Relaxed structures: Pb2CaI6

Biaxial strain was applied to Pb2CaI6 in the (0001) plane. Positive strain is tensile. Indices refer to the conventional cell of the ordered crystal (P3m1). The atoms and the rest of the lattice relaxed, so that the only stress is the imposed one.

Pb2CaI6 (P3m1), relaxed in LDA (VASP):
{"group": "P3m1", "cell": {"a": 4.43, "c": 20.478}, "sites": [["Ca", "1b", "1/3", "2/3", 0.0004], ["I", "1a", 0, 0, 0.2392], ["I", "1a", 0, 0, 0.9163], ["I", "1b", "1/3", "2/3", 0.5755], ["I", "1c", "2/3", "1/3", 0.0846], ["I", "1c", "2/3", "1/3", 0.424], ["I", "1c", "2/3", "1/3", 0.7604], ["Pb", "1a", 0, 0, 0.668], ["Pb", "1b", "1/3", "2/3", 0.3316]]}

Pb2CaI6 (P3m1), -0.75% biaxial strain in the (0001) plane, relaxed in PBE+D3(BJ) (Quantum ESPRESSO):
{"group": "P3m1", "cell": {"a": 4.474, "c": 21.113}, "sites": [["Ca", "1b", "1/3", "2/3", 0.0004], ["I", "1a", 0, 0, 0.2397], ["I", "1a", 0, 0, 0.9169], ["I", "1b", "1/3", "2/3", 0.5766], ["I", "1c", "2/3", "1/3", 0.0838], ["I", "1c", "2/3", "1/3", 0.423], ["I", "1c", "2/3", "1/3", 0.7599], ["Pb", "1a", 0, 0, 0.6683], ["Pb", "1b", "1/3", "2/3", 0.3314]]}

Pb2CaI6 (P3m1), -0.75% biaxial strain in the (0001) plane, relaxed in LDA (VASP):
{"group": "P3m1", "cell": {"a": 4.397, "c": 20.621}, "sites": [["Ca", "1b", "1/3", "2/3", 0.0004], ["I", "1a", 0, 0, 0.2389], ["I", "1a", 0, 0, 0.916], ["I", "1b", "1/3", "2/3", 0.5753], ["I", "1c", "2/3", "1/3", 0.0848], ["I", "1c", "2/3", "1/3", 0.4243], ["I", "1c", "2/3", "1/3", 0.7607], ["Pb", "1a", 0, 0, 0.668], ["Pb", "1b", "1/3", "2/3", 0.3315]]}

Pb2CaI6 (P3m1), +0.75% biaxial strain in the (0001) plane, relaxed in PBE+D3(BJ) (Quantum ESPRESSO):
{"group": "P3m1", "cell": {"a": 4.542, "c": 20.831}, "sites": [["Ca", "1b", "1/3", "2/3", 0.0004], ["I", "1a", 0, 0, 0.2404], ["I", "1a", 0, 0, 0.9174], ["I", "1b", "1/3", "2/3", 0.5771], ["I", "1c", "2/3", "1/3", 0.0834], ["I", "1c", "2/3", "1/3", 0.4225], ["I", "1c", "2/3", "1/3", 0.7592], ["Pb", "1a", 0, 0, 0.6682], ["Pb", "1b", "1/3", "2/3", 0.3314]]}

Pb2CaI6 (P3m1), +0.75% biaxial strain in the (0001) plane, relaxed in LDA (VASP):
{"group": "P3m1", "cell": {"a": 4.463, "c": 20.335}, "sites": [["Ca", "1b", "1/3", "2/3", 0.0005], ["I", "1a", 0, 0, 0.2396], ["I", "1a", 0, 0, 0.9166], ["I", "1b", "1/3", "2/3", 0.5758], ["I", "1c", "2/3", "1/3", 0.0844], ["I", "1c", "2/3", "1/3", 0.4237], ["I", "1c", "2/3", "1/3", 0.76], ["Pb", "1a", 0, 0, 0.6679], ["Pb", "1b", "1/3", "2/3", 0.3316]]}

Pb2CaI6 (P3m1), +1.5% biaxial strain in the (0001) plane, relaxed in PBE+D3(BJ) (Quantum ESPRESSO):
{"group": "P3m1", "cell": {"a": 4.576, "c": 20.686}, "sites": [["Ca", "1b", "1/3", "2/3", 0.0004], ["I", "1a", 0, 0, 0.2407], ["I", "1a", 0, 0, 0.9177], ["I", "1b", "1/3", "2/3", 0.5774], ["I", "1c", "2/3", "1/3", 0.0832], ["I", "1c", "2/3", "1/3", 0.4222], ["I", "1c", "2/3", "1/3", 0.7589], ["Pb", "1a", 0, 0, 0.6681], ["Pb", "1b", "1/3", "2/3", 0.3314]]}

Pb2CaI6 (P3m1), +1.5% biaxial strain in the (0001) plane, relaxed in LDA (VASP):
{"group": "P3m1", "cell": {"a": 4.496, "c": 20.186}, "sites": [["Ca", "1b", "1/3", "2/3", 0.0005], ["I", "1a", 0, 0, 0.2399], ["I", "1a", 0, 0, 0.9168], ["I", "1b", "1/3", "2/3", 0.576], ["I", "1c", "2/3", "1/3", 0.0841], ["I", "1c", "2/3", "1/3", 0.4235], ["I", "1c", "2/3", "1/3", 0.7597], ["Pb", "1a", 0, 0, 0.6679], ["Pb", "1b", "1/3", "2/3", 0.3317]]}

Pb2CaI6 (P3m1), +1.5% biaxial strain in the (0001) plane, other dimensions held, relaxed in PBE+D3(BJ) (Quantum ESPRESSO):
{"group": "P3m1", "cell": {"a": 4.576, "c": 20.974}, "sites": [["Ca", "1b", "1/3", "2/3", 0.0004], ["I", "1a", 0, 0, 0.2416], ["I", "1a", 0, 0, 0.9184], ["I", "1b", "1/3", "2/3", 0.5782], ["I", "1c", "2/3", "1/3", 0.0824], ["I", "1c", "2/3", "1/3", 0.4214], ["I", "1c", "2/3", "1/3", 0.758], ["Pb", "1a", 0, 0, 0.6681], ["Pb", "1b", "1/3", "2/3", 0.3315]]}

Pb2CaI6 (P3m1), +1.5% biaxial strain in the (0001) plane, other dimensions held, relaxed in LDA (VASP):
{"group": "P3m1", "cell": {"a": 4.496, "c": 20.479}, "sites": [["Ca", "1b", "1/3", "2/3", 0.0005], ["I", "1a", 0, 0, 0.2409], ["I", "1a", 0, 0, 0.9177], ["I", "1b", "1/3", "2/3", 0.5769], ["I", "1c", "2/3", "1/3", 0.0833], ["I", "1c", "2/3", "1/3", 0.4226], ["I", "1c", "2/3", "1/3", 0.7586], ["Pb", "1a", 0, 0, 0.6678], ["Pb", "1b", "1/3", "2/3", 0.3317]]}
